Relaxed structures from a DFT study of interstitial Au in HfO2 (Pca21)

They can include metastable forms and reference structures, such as a clean host or a free molecule. Learned potentials proposed many of the starting structures, and made any amorphous part.

A periodic cell (AuHf32O64, charge +3), relaxed in r2SCAN:
97
Lattice="10.4923 0 0 5.2462 -10.0601 0 5.2462 0 -10.1175" pbc="T T T"
Hf 13.306 -6.016 -10.053
Hf 10.672 -8.75 -9.954
Hf 13.39 -1.363 -9.904
Hf 8.031 -1.464 -9.837
Hf 16.412 -8.698 -9.584
O 20.027 -9.989 -8.878
O 6.882 -0.034 -8.934
O 14.805 -9.93 -8.84
O 17.179 -5.209 -8.826
O 11.941 -5.147 -8.81
O 9.337 -4.816 -8.83
O 14.557 -4.773 -8.834
O 12.26 -0.025 -8.783
O 8.724 -7.261 -8.456
O 6.233 -2.699 -8.497
O 13.969 -7.218 -8.389
O 11.409 -2.695 -8.443
O 11.364 -7.755 -8.286
O 8.763 -2.282 -8.157
O 14.021 -2.268 -8.171
O 16.658 -7.758 -7.879
Hf 13.033 -8.811 -7.553
Hf 10.345 -6.16 -7.559
Hf 15.534 -6.097 -7.499
Hf 7.727 -3.917 -7.5
Hf 12.95 -3.848 -7.504
Hf 5.208 -1.216 -7.543
Hf 10.441 -1.195 -7.501
Hf 18.464 -8.681 -7.226
O 11.772 -0.121 -6.352
O 9.183 -9.975 -6.306
O 14.336 -9.887 -6.345
O 6.462 -5.223 -6.265
O 11.682 -5.208 -6.283
O 9.094 -4.882 -6.275
O 14.318 -4.835 -6.287
O 6.515 -0.168 -6.33
O 9.583 -7.393 -5.99
O 12.353 -7.877 -5.764
O 14.93 -7.211 -5.814
O 7.117 -2.842 -5.811
O 12.335 -2.828 -5.811
O 4.557 -2.192 -5.759
O 9.785 -2.128 -5.731
O 7.187 -7.979 -5.449
Hf 15.77 -8.916 -5.133
Hf 7.994 -1.155 -5.053
Hf 13.266 -1.189 -5.09
Hf 10.648 -8.936 -5.038
Hf 13.235 -6.213 -5.003
Hf 5.387 -3.838 -4.989
Hf 10.622 -3.806 -4.994
Hf 8.009 -6.177 -4.94
O 11.695 -0.313 -3.899
O 9.135 -9.837 -3.814
O 14.378 -9.797 -3.805
O 6.625 -5.187 -3.757
O 11.845 -5.192 -3.789
O 14.476 -4.851 -3.797
O 9.247 -4.847 -3.784
O 6.526 -0.227 -3.746
O 16.262 -7.801 -3.385
O 3.297 -2.244 -3.377
O 11.129 -7.809 -3.34
O 8.519 -2.219 -3.345
O 8.524 -7.164 -3.189
O 13.731 -7.153 -3.185
O 5.888 -2.874 -3.19
O 11.13 -2.865 -3.186
Hf 7.32 -8.906 -2.847
Hf 10.327 -6.141 -2.553
Hf 12.904 -3.856 -2.562
Hf 12.807 -8.84 -2.534
Hf 5.036 -6.144 -2.527
Hf 7.673 -3.836 -2.525
Hf 4.887 -1.235 -2.544
Hf 10.124 -1.157 -2.506
O 16.338 -9.752 -1.498
O 3.018 -0.378 -1.522
O 8.427 -0.165 -1.361
O 10.869 -9.726 -1.31
O 11.737 -5.236 -1.265
O 3.869 -4.765 -1.269
O 9.108 -4.798 -1.255
O 6.486 -5.216 -1.227
Au 9.109 -8.769 -0.989
O 7.35 -7.83 -0.765
O 1.933 -2.883 -0.787
O 7.174 -2.829 -0.765
O 12.533 -7.835 -0.669
O 4.619 -7.143 -0.744
O 4.561 -2.151 -0.677
O 9.845 -2.174 -0.678
O 9.968 -7.05 -0.566
Hf 13.379 -6.107 -0.014
Hf 10.731 -3.87 -0.024
Hf 5.462 -3.82 -0.007

A periodic cell (AuHf32O64, charge +1), relaxed in r2SCAN:
97
Lattice="10.4923 0 0 5.2462 -10.0601 0 5.2462 0 -10.1175" pbc="T T T"
Hf 13.292 -6.224 -10.088
Hf 15.926 -3.854 -10.077
Hf 10.644 -3.834 -10.067
O 6.636 -0.156 -8.953
O 14.543 -9.961 -8.931
O 19.727 -9.828 -8.88
O 17.14 -5.28 -8.872
O 11.905 -5.208 -8.853
O 9.276 -4.891 -8.86
O 11.902 -0.202 -8.857
O 14.527 -4.845 -8.842
O 11.212 -7.825 -8.392
O 8.655 -2.341 -8.417
O 16.424 -7.908 -8.325
O 8.562 -7.197 -8.296
O 13.839 -7.184 -8.326
O 11.177 -2.863 -8.258
O 13.758 -2.167 -8.315
O 5.936 -2.937 -8.249
Hf 4.929 -1.177 -7.656
Hf 18.177 -8.876 -7.589
Hf 12.923 -8.776 -7.575
Hf 10.334 -6.205 -7.595
Hf 15.566 -6.23 -7.581
Hf 7.707 -4.045 -7.611
Hf 12.93 -3.871 -7.589
Hf 10.379 -1.104 -7.552
Au 7.568 -1.297 -6.942
O 11.409 -9.967 -6.483
O 14.527 -9.581 -6.459
O 8.977 -9.91 -6.34
O 6.464 -5.291 -6.346
O 11.71 -5.219 -6.329
O 9.106 -4.871 -6.333
O 14.335 -4.821 -6.324
O 11.724 -0.228 -6.301
O 7.143 -7.902 -5.76
O 12.401 -7.828 -5.787
O 9.755 -7.198 -5.804
O 12.414 -2.87 -5.775
O 4.597 -2.17 -5.798
O 15.058 -7.125 -5.718
O 7.266 -3.151 -5.607
O 9.745 -2.14 -5.635
Hf 15.885 -8.91 -5.067
Hf 8.027 -6.207 -5.057
Hf 13.3 -6.181 -5.058
Hf 5.394 -3.909 -5.089
Hf 10.685 -3.854 -5.053
Hf 13.283 -1.186 -5.06
Hf 10.611 -8.805 -5.016
Hf 7.961 -1.575 -4.439
O 14.515 -10.043 -3.796
O 9.281 -9.867 -3.816
O 6.608 -5.267 -3.774
O 11.908 -5.219 -3.788
O 9.262 -4.833 -3.784
O 14.543 -4.82 -3.77
O 11.93 -0.194 -3.793
O 6.654 -0.147 -3.837
O 6.205 -2.699 -3.376
O 8.591 -7.194 -3.272
O 13.827 -7.218 -3.265
O 11.249 -2.852 -3.251
O 3.409 -2.206 -3.265
O 5.923 -7.932 -3.21
O 11.209 -7.877 -3.225
O 8.714 -2.319 -2.825
Hf 7.701 -8.861 -2.554
Hf 5.064 -1.147 -2.55
Hf 12.97 -8.876 -2.525
Hf 5.059 -6.232 -2.524
Hf 10.343 -6.188 -2.514
Hf 12.958 -3.868 -2.512
Hf 10.445 -1.172 -2.46
Hf 7.66 -4.026 -2.423
O 9.114 -9.861 -1.318
O 14.368 -9.867 -1.287
O 11.715 -5.222 -1.262
O 3.834 -4.853 -1.255
O 1.282 -0.173 -1.283
O 6.489 -0.216 -1.293
O 6.433 -5.238 -1.238
O 9.094 -4.868 -1.233
O 4.557 -2.183 -0.784
O 7.176 -7.877 -0.747
O 12.42 -7.92 -0.73
O 4.526 -7.211 -0.735
O 9.794 -7.214 -0.723
O 7.157 -2.906 -0.665
O 1.924 -2.848 -0.734
O 9.875 -2.1 -0.546
Hf 2.821 -1.142 -0.075
Hf 5.425 -8.886 -0.017
Hf 10.671 -8.903 -0.012
Hf 13.296 -6.238 -0.016
Hf 8.041 -1.176 -0.035

A periodic cell (AuHf32O64, charge -1), relaxed in r2SCAN:
97
Lattice="10.4923 0 0 5.2462 -10.0601 0 5.2462 0 -10.1175" pbc="T T T"
Hf 8.054 -1.16 -10.088
Hf 13.249 -1.136 -10.114
Hf 15.786 -8.873 -10.038
Hf 13.643 -6.368 -9.589
O 13.794 -8.336 -9.284
O 9.619 -0.318 -9.05
O 19.82 -9.864 -8.853
O 11.988 -5.177 -8.946
O 9.303 -4.849 -8.886
O 6.671 -0.189 -8.852
O 17.182 -5.206 -8.837
O 12.03 -0.091 -8.84
O 14.687 -4.826 -8.732
O 11.2 -7.821 -8.375
O 8.564 -7.184 -8.331
O 11.248 -2.861 -8.328
O 5.966 -2.831 -8.323
O 8.587 -2.251 -8.304
O 13.844 -2.168 -8.312
O 16.323 -7.86 -8.232
Hf 18.207 -8.848 -7.581
Hf 10.325 -6.154 -7.636
Hf 12.982 -3.858 -7.606
Hf 7.704 -3.844 -7.6
Hf 5.113 -1.157 -7.6
Hf 12.884 -8.763 -7.524
O 13.664 -6.763 -7.486
Hf 10.406 -1.254 -7.529
Hf 15.688 -6.158 -7.356
O 9.068 -9.829 -6.353
O 14.332 -9.805 -6.408
O 11.692 -5.168 -6.374
O 6.524 -5.135 -6.271
O 9.101 -4.798 -6.33
O 14.404 -4.66 -6.258
O 11.723 -0.159 -6.34
O 6.436 -0.122 -6.327
O 9.786 -7.174 -5.867
O 7.126 -7.826 -5.827
O 7.149 -2.78 -5.816
O 12.357 -2.829 -5.833
O 4.554 -2.102 -5.791
O 12.355 -7.89 -5.659
O 9.761 -2.137 -5.72
O 15.141 -7.056 -5.515
Hf 13.268 -6.152 -5.179
Hf 15.887 -8.885 -5.068
Hf 8.055 -6.179 -5.057
Hf 13.292 -1.195 -5.132
Hf 8.014 -1.118 -5.062
Hf 10.624 -8.833 -5.04
Hf 10.636 -3.855 -5.047
Hf 5.438 -3.775 -5.032
O 9.279 -9.926 -3.864
O 11.845 -0.26 -3.877
O 14.496 -9.85 -3.824
O 6.641 -5.221 -3.816
O 11.875 -5.198 -3.849
O 9.237 -4.833 -3.777
O 14.458 -4.749 -3.816
O 6.642 -0.146 -3.796
O 8.617 -7.311 -3.424
O 5.901 -7.939 -3.294
O 13.695 -7.165 -3.288
O 5.96 -2.788 -3.307
O 3.277 -2.149 -3.31
O 11.127 -7.885 -3.205
O 11.14 -2.859 -3.244
O 8.531 -2.143 -3.24
Hf 7.738 -9.068 -2.717
Hf 4.879 -6.159 -2.653
Hf 12.87 -8.844 -2.5
Hf 10.276 -6.176 -2.508
Hf 7.661 -3.854 -2.463
Hf 12.904 -3.823 -2.541
Hf 5.072 -1.168 -2.535
Hf 10.261 -1.169 -2.543
O 6.125 -4.897 -1.475
O 9.02 -9.88 -1.341
O 14.276 -9.87 -1.28
Au 6.949 -7.088 -1.304
O 11.635 -5.163 -1.292
O 3.664 -4.909 -1.302
O 6.388 -0.183 -1.254
O 1.186 -0.098 -1.308
O 9.023 -4.789 -1.188
O 4.457 -2.251 -0.87
O 4.41 -7.268 -0.785
O 12.349 -7.896 -0.695
O 9.904 -7.09 -0.73
O 1.885 -2.819 -0.73
O 7.141 -2.786 -0.708
O 9.785 -2.121 -0.718
Hf 5.34 -8.925 -0.008
Hf 13.217 -6.216 -0.02
Hf 5.367 -3.801 -0.008
Hf 10.65 -3.816 -0.018

A periodic cell (AuHf32O64, charge -2, atomic moments summing to 0.8 μB), relaxed in r2SCAN:
97
Lattice="10.4923 0 0 5.2462 -10.0601 0 5.2462 0 -10.1175" pbc="T T T"
Hf 15.843 -8.902 -10.097
Hf 18.5 -6.145 -10.111
Hf 13.233 -1.167 -10.086
Hf 7.93 -1.418 -9.977
O 7.495 -3.417 -9.596
O 19.65 -9.718 -8.874
O 17.013 -5.489 -8.87
O 11.871 -5.244 -8.876
O 9.33 -4.94 -8.854
O 14.442 -4.809 -8.936
O 14.468 -9.884 -8.838
O 6.604 -0.167 -8.838
O 11.824 -0.188 -8.842
O 13.793 -7.183 -8.308
O 11.099 -2.888 -8.295
O 16.337 -7.955 -8.229
O 11.166 -7.947 -8.245
O 8.538 -7.182 -8.246
O 13.653 -2.034 -8.209
O 8.515 -2.029 -7.996
Au 15.812 -3.126 -7.757
Hf 12.99 -8.884 -7.584
Hf 18.078 -8.826 -7.578
Hf 10.328 -6.245 -7.568
Hf 15.544 -6.158 -7.565
Hf 7.764 -3.905 -7.592
Hf 12.874 -3.847 -7.617
Hf 10.311 -1.14 -7.544
Hf 5.02 -0.701 -7.523
O 11.711 -5.231 -6.373
O 14.345 -9.831 -6.278
O 9.031 -9.74 -6.26
O 6.545 -5.357 -6.252
O 9.117 -4.876 -6.344
O 14.262 -4.889 -6.339
O 11.697 -0.188 -6.282
O 6.491 -0.122 -6.259
O 12.413 -7.87 -5.772
O 12.429 -2.871 -5.813
O 7.165 -7.915 -5.721
O 9.815 -7.181 -5.707
O 15.039 -7.213 -5.733
O 9.829 -2.14 -5.735
O 4.579 -2.028 -5.671
O 7.283 -2.929 -5.586
Hf 13.297 -6.22 -5.062
Hf 10.643 -3.883 -5.139
Hf 5.479 -3.833 -5.061
Hf 13.283 -1.176 -5.051
Hf 15.911 -8.892 -4.987
Hf 10.69 -8.842 -4.956
Hf 8.036 -6.211 -5.038
Hf 8.1 -1.181 -4.99
O 11.883 -5.245 -3.857
O 9.302 -9.852 -3.751
O 6.654 -5.206 -3.766
O 9.269 -4.843 -3.829
O 14.531 -4.844 -3.839
O 14.575 -9.89 -3.737
O 6.69 -0.179 -3.744
O 11.961 -0.192 -3.742
O 11.161 -2.893 -3.466
O 3.367 -2.195 -3.319
O 5.954 -7.858 -3.218
O 11.217 -7.88 -3.2
O 8.572 -7.204 -3.213
O 13.816 -7.206 -3.228
O 5.944 -2.846 -3.189
O 8.603 -2.16 -3.172
Hf 12.912 -3.842 -2.66
Hf 10.293 -6.19 -2.55
Hf 7.692 -8.899 -2.455
Hf 12.976 -8.899 -2.468
Hf 5.062 -6.171 -2.547
Hf 7.689 -3.83 -2.53
Hf 5.025 -1.164 -2.494
Hf 10.441 -1.298 -2.406
O 11.759 -5.194 -1.353
O 12.056 -2.416 -1.37
O 6.451 -5.216 -1.27
O 3.821 -4.788 -1.315
O 9.093 -4.846 -1.33
O 1.103 -0.009 -1.254
O 9.03 -9.911 -1.232
O 14.284 -9.894 -1.223
O 6.411 -0.185 -1.238
O 12.396 -7.886 -0.66
O 7.144 -7.834 -0.67
O 4.509 -7.159 -0.731
O 9.78 -7.196 -0.731
O 7.107 -2.862 -0.685
O 4.456 -2.196 -0.673
O 9.678 -2.208 -0.66
Hf 10.804 -3.833 -0.102
Hf 5.374 -8.816 -0.015
Hf 8.046 -6.155 -0.018
Hf 5.376 -3.893 -0.015

A periodic cell (AuHf32O64, charge -2, atomic moments summing to 0.8 μB), relaxed in r2SCAN:
97
Lattice="10.4923 0 0 5.2462 -10.0601 0 5.2462 0 -10.1175" pbc="T T T"
Hf 8.049 -1.162 -10.092
Hf 13.24 -1.14 -10.106
Hf 15.794 -8.846 -9.993
Hf 13.773 -6.291 -9.602
O 13.857 -8.298 -9.231
O 9.629 -0.338 -9.085
O 19.809 -9.859 -8.851
O 11.963 -5.175 -8.938
O 17.149 -5.191 -8.87
O 9.287 -4.843 -8.888
O 6.678 -0.164 -8.866
O 12.03 -0.095 -8.84
O 14.615 -4.633 -8.715
O 11.164 -7.841 -8.352
O 8.55 -7.164 -8.316
O 11.24 -2.852 -8.336
O 5.982 -2.799 -8.34
O 8.582 -2.246 -8.288
O 13.809 -2.109 -8.265
O 16.366 -7.925 -8.151
Hf 18.212 -8.845 -7.572
Hf 10.336 -6.142 -7.641
Hf 7.69 -3.853 -7.604
Hf 12.967 -3.852 -7.606
Hf 5.105 -1.156 -7.595
Hf 12.876 -8.721 -7.532
O 13.593 -6.7 -7.461
Hf 10.4 -1.245 -7.538
Hf 15.618 -6.158 -7.424
O 14.327 -9.81 -6.434
O 11.682 -5.157 -6.364
O 9.088 -9.828 -6.345
O 6.525 -5.152 -6.304
O 9.104 -4.791 -6.339
O 11.738 -0.182 -6.343
O 6.445 -0.128 -6.332
O 14.399 -4.654 -6.237
O 9.798 -7.165 -5.858
O 7.168 -7.873 -5.773
O 7.152 -2.793 -5.813
O 12.355 -2.83 -5.811
O 4.567 -2.107 -5.786
O 9.761 -2.131 -5.717
O 12.36 -7.901 -5.643
O 15.13 -7.086 -5.545
Hf 13.284 -6.157 -5.183
Hf 15.891 -8.889 -5.096
Hf 8.049 -6.182 -5.077
Hf 13.3 -1.197 -5.132
Hf 8.011 -1.115 -5.077
Hf 10.624 -8.839 -5.049
Hf 5.441 -3.801 -5.036
Hf 10.637 -3.848 -5.048
O 9.274 -9.918 -3.857
O 11.886 -5.198 -3.857
O 11.849 -0.272 -3.873
O 14.491 -9.857 -3.842
O 6.65 -5.227 -3.827
O 9.235 -4.826 -3.788
O 14.483 -4.781 -3.801
O 6.637 -0.157 -3.796
O 8.605 -7.287 -3.414
O 5.884 -7.958 -3.321
O 13.704 -7.174 -3.272
O 5.961 -2.796 -3.302
O 3.284 -2.168 -3.32
O 11.134 -7.887 -3.227
O 11.139 -2.868 -3.228
O 8.528 -2.148 -3.242
Hf 7.716 -9.038 -2.72
Hf 4.919 -6.202 -2.639
Hf 10.259 -1.168 -2.557
Hf 12.859 -8.849 -2.503
Hf 10.282 -6.18 -2.54
Hf 7.661 -3.859 -2.474
Hf 12.921 -3.843 -2.549
Hf 5.059 -1.169 -2.528
O 6.146 -4.912 -1.478
O 8.985 -9.899 -1.346
O 14.262 -9.873 -1.285
O 11.646 -5.176 -1.305
O 3.68 -4.911 -1.292
O 6.375 -0.179 -1.251
O 1.161 -0.115 -1.316
Au 6.951 -7.137 -1.186
O 9.054 -4.797 -1.19
O 4.463 -2.266 -0.871
O 4.407 -7.271 -0.772
O 9.89 -7.153 -0.831
O 12.351 -7.896 -0.683
O 1.897 -2.824 -0.743
O 7.151 -2.797 -0.709
O 9.784 -2.112 -0.711
Hf 5.33 -8.947 -0.01
Hf 13.213 -6.211 -0.02
Hf 5.375 -3.822 -0.012
Hf 10.666 -3.798 -0.032

A periodic cell (AuHf32O64, charge +2, atomic moments summing to 0.9 μB), relaxed in r2SCAN:
97
Lattice="10.4923 0 0 5.2462 -10.0601 0 5.2462 0 -10.1175" pbc="T T T"
Hf 15.924 -8.87 -10.098
Hf 18.535 -6.196 -10.106
Hf 13.314 -6.08 -10.06
Hf 13.248 -1.187 -10.083
Hf 10.583 -8.819 -10.045
Hf 8.242 -1.259 -9.81
O 17.149 -5.21 -8.86
O 9.289 -4.824 -8.863
O 14.561 -4.811 -8.858
O 6.716 -0.151 -8.945
O 11.939 -0.143 -8.854
O 14.624 -9.903 -8.754
O 19.788 -9.878 -8.849
O 11.916 -5.187 -8.836
O 8.616 -7.193 -8.352
O 6.015 -2.81 -8.361
O 16.465 -7.837 -8.348
O 13.861 -7.187 -8.328
O 11.237 -2.818 -8.34
O 13.848 -2.164 -8.294
O 11.191 -7.886 -8.241
O 8.667 -2.204 -8.132
Hf 12.965 -8.853 -7.58
Hf 18.204 -8.836 -7.606
Hf 10.337 -6.174 -7.562
Hf 15.585 -6.189 -7.578
Hf 7.681 -3.899 -7.564
Hf 12.945 -3.822 -7.554
Hf 5.104 -1.167 -7.617
Hf 10.422 -1.169 -7.472
O 9.114 -9.822 -6.351
O 6.47 -0.179 -6.366
O 14.349 -9.85 -6.306
O 6.456 -5.193 -6.333
O 11.713 -5.191 -6.318
O 9.086 -4.823 -6.333
O 14.332 -4.831 -6.333
O 11.767 -0.112 -6.346
O 12.404 -7.898 -5.781
O 7.15 -7.843 -5.825
O 9.779 -7.18 -5.784
O 15.037 -7.193 -5.782
O 7.137 -2.847 -5.794
O 12.379 -2.805 -5.807
O 4.534 -2.161 -5.826
O 9.8 -2.127 -5.692
Hf 13.32 -1.116 -5.175
Hf 10.64 -8.877 -5.067
Hf 8.029 -6.173 -5.093
Hf 13.297 -6.222 -5.095
Hf 5.404 -3.84 -5.061
Hf 7.998 -1.134 -5.115
Hf 15.933 -8.849 -5.016
Hf 10.653 -3.83 -5.033
O 11.676 -0.454 -3.989
O 9.258 -9.935 -3.786
O 14.422 -9.785 -3.799
O 11.884 -5.292 -3.823
O 6.631 -5.213 -3.816
O 14.509 -4.868 -3.816
O 9.245 -4.808 -3.816
O 6.623 -0.191 -3.809
O 3.39 -2.351 -3.353
O 6.066 -7.88 -3.256
O 11.157 -7.888 -3.268
O 13.827 -7.189 -3.258
O 8.596 -7.116 -3.328
O 5.929 -2.864 -3.253
O 8.468 -2.17 -3.296
O 11.109 -3 -3.151
Hf 5.076 -6.227 -2.557
Hf 10.317 -6.16 -2.579
Hf 12.934 -4.062 -2.557
Hf 10.041 -1.163 -2.58
Hf 12.896 -8.85 -2.541
Hf 7.672 -3.889 -2.547
Hf 5.157 -1.163 -2.529
Hf 7.863 -8.518 -2.183
Au 2.151 -1.226 -2.23
O 6.19 -9.889 -1.474
O 14.172 -9.906 -1.26
O 6.472 -5.226 -1.277
O 11.701 -5.233 -1.263
O 3.846 -4.863 -1.279
O 9.113 -4.82 -1.275
O 6.406 -0.168 -1.261
O 9.082 -9.846 -1.117
O 9.597 -7.32 -0.921
O 4.499 -7.215 -0.77
O 12.342 -7.84 -0.734
O 7.184 -2.869 -0.743
O 4.593 -2.175 -0.704
O 9.803 -2.132 -0.719
O 2.017 -2.888 -0.645
O 7.093 -7.752 -0.538
Hf 5.442 -3.87 -0.001
Hf 10.67 -3.82 -0.015

A periodic cell (AuHf32O64, charge +4, net moment 1 μB), relaxed in HSE06:
97
Lattice="10.4923 0 0 5.2462 -10.0601 0 5.2462 0 -10.1175" pbc="T T T"
Hf 10.576 -8.869 -10.074
Hf 13.366 -1.233 -10.095
Hf 16.429 -8.822 -10.015
Hf 8.003 -1.426 -10.036
Au 13.763 -8.71 -9.885
O 14.941 -10.01 -9.026
O 6.961 0.001 -8.869
O 19.985 -9.96 -8.781
O 11.903 -5.163 -8.838
O 17.159 -5.177 -8.846
O 14.531 -4.861 -8.848
O 9.294 -4.805 -8.846
O 12.234 -0.051 -8.815
O 13.754 -7.304 -8.451
O 6.081 -2.729 -8.452
O 8.617 -7.208 -8.378
O 11.262 -2.792 -8.363
O 11.195 -7.847 -8.256
O 8.64 -2.206 -8.29
O 13.887 -2.236 -8.307
O 16.548 -7.835 -8.228
Hf 10.294 -6.183 -7.57
Hf 15.615 -6.171 -7.58
Hf 7.71 -3.869 -7.562
Hf 12.934 -3.838 -7.54
Hf 5.063 -1.275 -7.483
Hf 10.371 -1.23 -7.497
Hf 18.321 -8.81 -7.426
Hf 12.789 -8.757 -7.237
O 14.269 -9.92 -6.388
O 6.447 -5.233 -6.322
O 11.698 -5.232 -6.312
O 9.062 -4.851 -6.305
O 14.342 -4.854 -6.333
O 11.677 -0.159 -6.325
O 6.375 -0.138 -6.293
O 9.048 -9.935 -6.224
O 14.855 -7.293 -5.956
O 9.676 -7.268 -5.839
O 12.341 -2.858 -5.802
O 7.082 -2.829 -5.837
O 4.468 -2.231 -5.764
O 9.743 -2.191 -5.776
O 7.1 -7.882 -5.692
O 12.267 -7.846 -5.569
Hf 15.831 -8.888 -5.106
Hf 8.019 -6.197 -5.015
Hf 13.278 -6.148 -5.026
Hf 5.397 -3.879 -5.043
Hf 10.621 -3.873 -5.038
Hf 7.996 -1.197 -5.05
Hf 13.23 -1.227 -5.015
Hf 10.533 -8.894 -4.939
O 14.473 -9.863 -3.826
O 6.621 -5.206 -3.791
O 11.846 -5.244 -3.791
O 9.246 -4.856 -3.791
O 14.483 -4.839 -3.81
O 6.596 -0.214 -3.798
O 11.81 -0.222 -3.833
O 9.195 -9.9 -3.711
O 5.903 -7.875 -3.3
O 13.835 -7.192 -3.286
O 5.945 -2.851 -3.263
O 11.187 -2.859 -3.269
O 8.559 -2.157 -3.276
O 8.583 -7.223 -3.241
O 3.324 -2.192 -3.245
O 11.149 -7.94 -3.148
Hf 7.574 -8.913 -2.681
Hf 12.969 -8.906 -2.596
Hf 10.336 -6.205 -2.553
Hf 12.921 -3.877 -2.571
Hf 7.694 -3.825 -2.562
Hf 5.058 -6.19 -2.532
Hf 5.086 -1.21 -2.51
Hf 10.302 -1.161 -2.527
O 8.828 -9.928 -1.269
O 11.705 -5.256 -1.259
O 6.476 -5.176 -1.278
O 3.859 -4.801 -1.286
O 9.125 -4.801 -1.295
O 6.479 -0.205 -1.251
O 1.102 -0.063 -1.278
O 14.289 -9.859 -1.238
O 12.591 -7.805 -0.81
O 7.186 -7.711 -0.783
O 12.383 -2.923 -0.796
O 9.816 -2.18 -0.751
O 4.622 -7.145 -0.719
O 7.183 -2.871 -0.731
O 4.517 -2.17 -0.738
O 9.888 -7.176 -0.588
Hf 13.349 -6.108 -0.003
Hf 7.998 -5.914 -0.028
Hf 10.674 -3.867 -0.021
Hf 5.424 -3.818 -0.004

A periodic cell (AuHf32O64, charge +3), relaxed in HSE06:
97
Lattice="10.4923 0 0 5.2462 -10.0601 0 5.2462 0 -10.1175" pbc="T T T"
Hf 10.551 -8.881 -10.079
Hf 16.346 -8.765 -10.06
Hf 13.324 -1.209 -10.099
Hf 7.975 -1.376 -10.008
Au 13.71 -8.713 -9.866
O 14.853 -10.003 -9.004
O 11.917 -5.176 -8.857
O 17.167 -5.212 -8.859
O 9.302 -4.807 -8.852
O 19.848 -9.894 -8.797
O 14.529 -4.868 -8.848
O 12.116 -0.089 -8.823
O 6.691 -0.238 -8.741
O 13.732 -7.335 -8.426
O 8.605 -7.194 -8.352
O 6.007 -2.853 -8.355
O 11.246 -2.81 -8.353
O 11.173 -7.882 -8.286
O 8.613 -2.206 -8.274
O 13.867 -2.208 -8.317
O 16.523 -7.849 -8.246
Hf 10.305 -6.188 -7.576
Hf 15.612 -6.177 -7.58
Hf 7.704 -3.883 -7.558
Hf 12.942 -3.835 -7.555
Hf 5.083 -1.222 -7.559
Hf 18.295 -8.849 -7.48
Hf 10.374 -1.215 -7.519
Hf 12.726 -8.876 -7.303
O 14.27 -9.908 -6.384
O 6.454 -5.239 -6.331
O 11.708 -5.228 -6.325
O 9.081 -4.854 -6.312
O 14.34 -4.853 -6.344
O 11.687 -0.169 -6.323
O 9.062 -9.911 -6.245
O 6.364 -0.176 -6.218
O 14.935 -7.251 -5.899
O 9.731 -7.242 -5.816
O 7.137 -2.862 -5.79
O 12.368 -2.859 -5.799
O 4.503 -2.213 -5.785
O 9.772 -2.178 -5.768
O 7.137 -7.895 -5.707
O 12.308 -7.867 -5.639
Hf 15.857 -8.885 -5.102
Hf 5.402 -3.863 -5.064
Hf 8.039 -6.204 -5.027
Hf 13.288 -6.162 -5.044
Hf 10.639 -3.872 -5.04
Hf 8.016 -1.2 -5.033
Hf 13.268 -1.223 -5.035
Hf 10.556 -8.884 -4.931
O 14.5 -9.862 -3.82
O 6.63 -5.213 -3.804
O 11.875 -5.231 -3.805
O 9.253 -4.846 -3.791
O 14.498 -4.834 -3.818
O 6.627 -0.208 -3.767
O 11.841 -0.226 -3.825
O 9.221 -9.893 -3.709
O 5.914 -7.874 -3.298
O 8.596 -7.224 -3.251
O 13.84 -7.191 -3.287
O 11.194 -2.859 -3.255
O 5.945 -2.846 -3.268
O 3.334 -2.184 -3.251
O 8.575 -2.149 -3.251
O 11.183 -7.916 -3.165
Hf 7.588 -8.904 -2.678
Hf 12.982 -8.904 -2.59
Hf 12.934 -3.874 -2.57
Hf 7.692 -3.828 -2.578
Hf 5.068 -6.182 -2.546
Hf 10.35 -6.199 -2.517
Hf 5.084 -1.215 -2.497
Hf 10.318 -1.166 -2.515
O 8.827 -9.905 -1.252
O 6.494 -5.176 -1.291
O 11.756 -5.212 -1.277
O 3.883 -4.793 -1.289
O 9.127 -4.739 -1.296
O 1.114 -0.062 -1.255
O 14.288 -9.866 -1.248
O 6.456 -0.173 -1.249
O 12.601 -7.82 -0.784
O 7.169 -7.706 -0.791
O 12.39 -2.891 -0.77
O 7.166 -2.844 -0.751
O 4.618 -7.153 -0.73
O 9.932 -7.08 -0.657
O 4.508 -2.163 -0.723
O 9.83 -2.149 -0.703
Hf 8.041 -5.929 -0.054
Hf 13.359 -6.107 -0.005
Hf 10.68 -3.865 -0.009
Hf 5.432 -3.819 -0.013
